Relaxed structures: GeSi2N4

In GeSi2N4, a fraction x of the Si atoms was replaced by Sn. Every composition used one cell of 14 atoms with 4 of these sites, and the atoms and the lattice relaxed.

GeSnSiN4 (Cm), relaxed in PBE:
{"group": "Cm", "cell": {"a": 10.28, "b": 5.925, "c": 6.016, "beta": 124.8}, "sites": [["Ge", "2a", 0.007, 0, 0.0155], ["Ge", "2a", 0.1246, 0.5, 0.3766], ["N", "2a", 0.3701, 0.5, 0.5951], ["N", "2a", 0.376, 0, 0.5817], ["N", "2a", 0.378, 0.5, 0.1591], ["N", "2a", 0.3837, 0, 0.1676], ["N", "4b", 0.0986, 0.2691, 0.5856], ["N", "4b", 0.1445, 0.2582, 0.1558], ["Si", "4b", 0.3762, 0.246, 0.376], ["Sn", "2a", 0.1254, 0.5, 0.876], ["Sn", "2a", 0.2468, 0, 0.7437]]}
